Relaxed structures: CoB

Hydrostatic pressure was applied to CoB. The atoms and the lattice relaxed at each pressure.

CoB (Pnma), at 2.5 GPa, relaxed in r2SCAN (VASP):
{"group": "Pnma", "cell": {"a": 5.1, "b": 3.037, "c": 3.878}, "sites": [["B", "4c", 0.0323, 0.25, 0.6255], ["Co", "4c", 0.177, 0.25, 0.1277]]}

CoB (Pnma), at 5 GPa, relaxed in r2SCAN (VASP):
{"group": "Pnma", "cell": {"a": 5.084, "b": 3.031, "c": 3.87}, "sites": [["B", "4c", 0.0324, 0.25, 0.6257], ["Co", "4c", 0.1769, 0.25, 0.1278]]}

CoB (Pnma), at 10 GPa, relaxed in r2SCAN (VASP):
{"group": "Pnma", "cell": {"a": 5.055, "b": 3.018, "c": 3.855}, "sites": [["B", "4c", 0.0327, 0.25, 0.6261], ["Co", "4c", 0.1767, 0.25, 0.1279]]}

CoB (Pnma), at 10 GPa, relaxed in PBE (SIESTA):
{"group": "Pnma", "cell": {"a": 5.093, "b": 3.048, "c": 3.896}, "sites": [["B", "4c", 0.033, 0.25, 0.6262], ["Co", "4c", 0.1765, 0.25, 0.1277]]}
